Relaxed structures: NbMo8

In NbMo8, a fraction x of the Mo atoms was replaced by Ta. Every composition used one cell of 9 atoms with 8 of these sites, and the atoms and the lattice relaxed.

NbMo8 (I4/mmm), relaxed in BEEF-vdW (VASP):
{"group": "I4/mmm", "cell": {"a": 9.546, "c": 3.182}, "sites": [["Mo", "8h", 0.1687, 0.1687, 0.5], ["Mo", "8i", 0, 0.3345, 0], ["Nb", "2a", 0, 0, 0]]}

NbMo8 (I4/mmm), relaxed in r2SCAN+D3(BJ) (our DFT code):
{"group": "I4/mmm", "cell": {"a": 9.456, "c": 3.152}, "sites": [["Mo", "8h", 0.1689, 0.1689, 0.5], ["Mo", "8i", 0, 0.3345, 0], ["Nb", "2a", 0, 0, 0]]}

NbMo8 (I4/mmm), relaxed in HSE06 (our DFT code):
{"group": "I4/mmm", "cell": {"a": 9.455, "c": 3.147}, "sites": [["Mo", "8h", 0.1692, 0.1692, 0.5], ["Mo", "8i", 0, 0.3347, 0], ["Nb", "2a", 0, 0, 0]]}

NbTaMo7 (Fmm2), relaxed in PBEsol (our DFT code):
{"group": "Fmm2", "cell": {"a": 3.158, "b": 13.383, "c": 13.433}, "sites": [["Mo", "4a", 0, 0, 0.3336], ["Mo", "8c", 0, 0.168, 0.8332], ["Mo", "8c", 0, 0.1691, 0.4998], ["Mo", "8c", 0, 0.1692, 0.167], ["Nb", "4a", 0, 0, 0.997], ["Ta", "4a", 0, 0, 0.6694]]}

NbTaMo7 (Fmm2), relaxed in BEEF-vdW (VASP):
{"group": "Fmm2", "cell": {"a": 3.196, "b": 13.542, "c": 13.597}, "sites": [["Mo", "4a", 0, 0, 0.3337], ["Mo", "8c", 0, 0.1679, 0.8332], ["Mo", "8c", 0, 0.169, 0.4999], ["Mo", "8c", 0, 0.1691, 0.167], ["Nb", "4a", 0, 0, 0.9969], ["Ta", "4a", 0, 0, 0.6695]]}

NbTaMo7 (Fmm2), relaxed in r2SCAN+D3(BJ) (our DFT code):
{"group": "Fmm2", "cell": {"a": 3.165, "b": 13.414, "c": 13.468}, "sites": [["Mo", "4a", 0, 0, 0.6664], ["Mo", "8c", 0, 0.1679, 0.1669], ["Mo", "8c", 0, 0.1691, 0.5001], ["Mo", "8c", 0, 0.1692, 0.833], ["Nb", "4a", 0, 0, 0.0032], ["Ta", "4a", 0, 0, 0.3304]]}

NbTaMo7 (Fmm2), relaxed in HSE06 (our DFT code):
{"group": "Fmm2", "cell": {"a": 3.163, "b": 13.425, "c": 13.475}, "sites": [["Mo", "4a", 0, 0, 0.3338], ["Mo", "8c", 0, 0.168, 0.8332], ["Mo", "8c", 0, 0.1694, 0.4998], ["Mo", "8c", 0, 0.1697, 0.167], ["Nb", "4a", 0, 0, 0.9962], ["Ta", "4a", 0, 0, 0.67]]}

NbTa4Mo4 (Imm2), relaxed in PBEsol (our DFT code):
{"group": "Imm2", "cell": {"a": 3.194, "b": 9.595, "c": 9.669}, "sites": [["Mo", "2a", 0, 0, 0.3346], ["Mo", "2a", 0, 0, 0.6707], ["Mo", "4d", 0, 0.3361, 0.3305], ["Nb", "2a", 0, 0, 0.9936], ["Ta", "4d", 0, 0.3333, 0.6728], ["Ta", "4d", 0, 0.3364, 0.9972]]}

NbTa4Mo4 (Imm2), relaxed in BEEF-vdW (VASP):
{"group": "Imm2", "cell": {"a": 3.232, "b": 9.713, "c": 9.797}, "sites": [["Mo", "2a", 0, 0, 0.3347], ["Mo", "2a", 0, 0, 0.6707], ["Mo", "4d", 0, 0.3362, 0.3304], ["Nb", "2a", 0, 0, 0.9933], ["Ta", "4d", 0, 0.3335, 0.6732], ["Ta", "4d", 0, 0.3365, 0.997]]}

NbTa4Mo4 (Imm2), relaxed in r2SCAN+D3(BJ) (our DFT code):
{"group": "Imm2", "cell": {"a": 3.199, "b": 9.614, "c": 9.704}, "sites": [["Mo", "2a", 0, 0, 0.3347], ["Mo", "2a", 0, 0, 0.6709], ["Mo", "4d", 0, 0.3362, 0.3302], ["Nb", "2a", 0, 0, 0.9931], ["Ta", "4d", 0, 0.3334, 0.6736], ["Ta", "4d", 0, 0.3366, 0.9969]]}

NbTa4Mo4 (Imm2), relaxed in HSE06 (our DFT code):
{"group": "Imm2", "cell": {"a": 3.205, "b": 9.628, "c": 9.746}, "sites": [["Mo", "2a", 0, 0, 0.3351], ["Mo", "2a", 0, 0, 0.6722], ["Mo", "4d", 0, 0.337, 0.3295], ["Nb", "2a", 0, 0, 0.9913], ["Ta", "4d", 0, 0.3337, 0.6754], ["Ta", "4d", 0, 0.337, 0.9958]]}

NbTa7Mo (Imm2), relaxed in PBEsol (our DFT code):
{"group": "Imm2", "cell": {"a": 3.25, "b": 9.806, "c": 9.8}, "sites": [["Mo", "2a", 0, 0, 0.3338], ["Nb", "2a", 0, 0, 0.999], ["Ta", "2a", 0, 0, 0.6673], ["Ta", "4d", 0, 0.3351, 0.3339], ["Ta", "4d", 0, 0.3372, 0.67], ["Ta", "4d", 0, 0.3377, 0.9961]]}

NbTa7Mo (Imm2), relaxed in BEEF-vdW (VASP):
{"group": "Imm2", "cell": {"a": 3.288, "b": 9.935, "c": 9.927}, "sites": [["Mo", "2a", 0, 0, 0.3338], ["Nb", "2a", 0, 0, 0.9988], ["Ta", "2a", 0, 0, 0.6674], ["Ta", "4d", 0, 0.3354, 0.334], ["Ta", "4d", 0, 0.3372, 0.6699], ["Ta", "4d", 0, 0.3378, 0.996]]}

NbTa7Mo (Imm2), relaxed in r2SCAN+D3(BJ) (our DFT code):
{"group": "Imm2", "cell": {"a": 3.255, "b": 9.833, "c": 9.83}, "sites": [["Mo", "2a", 0, 0, 0.3339], ["Nb", "2a", 0, 0, 0.9987], ["Ta", "2a", 0, 0, 0.6675], ["Ta", "4d", 0, 0.3355, 0.334], ["Ta", "4d", 0, 0.3372, 0.6701], ["Ta", "4d", 0, 0.338, 0.9959]]}

NbTa7Mo (Imm2), relaxed in HSE06 (our DFT code):
{"group": "Imm2", "cell": {"a": 3.27, "b": 9.884, "c": 9.878}, "sites": [["Mo", "2a", 0, 0, 0.6661], ["Nb", "2a", 0, 0, 0.0024], ["Ta", "2a", 0, 0, 0.3317], ["Ta", "4d", 0, 0.337, 0.6654], ["Ta", "4d", 0, 0.3383, 0.3294], ["Ta", "4d", 0, 0.3389, 0.0052]]}

NbTa8 (I4/mmm), relaxed in PBEsol (our DFT code):
{"group": "I4/mmm", "cell": {"a": 9.842, "c": 3.282}, "sites": [["Nb", "2a", 0, 0, 0], ["Ta", "8h", 0.1663, 0.1663, 0.5], ["Ta", "8i", 0, 0.3339, 0]]}

NbTa8 (I4/mmm), relaxed in BEEF-vdW (VASP):
{"group": "I4/mmm", "cell": {"a": 9.971, "c": 3.321}, "sites": [["Nb", "2a", 0, 0, 0], ["Ta", "8h", 0.1662, 0.1662, 0.5], ["Ta", "8i", 0, 0.334, 0]]}

NbTa8 (I4/mmm), relaxed in r2SCAN+D3(BJ) (our DFT code):
{"group": "I4/mmm", "cell": {"a": 9.87, "c": 3.287}, "sites": [["Nb", "2a", 0, 0, 0], ["Ta", "8h", 0.1662, 0.1662, 0.5], ["Ta", "8i", 0, 0.334, 0]]}

NbTa8 (I4/mmm), relaxed in HSE06 (our DFT code):
{"group": "I4/mmm", "cell": {"a": 9.923, "c": 3.306}, "sites": [["Nb", "2a", 0, 0, 0], ["Ta", "8h", 0.1657, 0.1657, 0.5], ["Ta", "8i", 0, 0.334, 0]]}
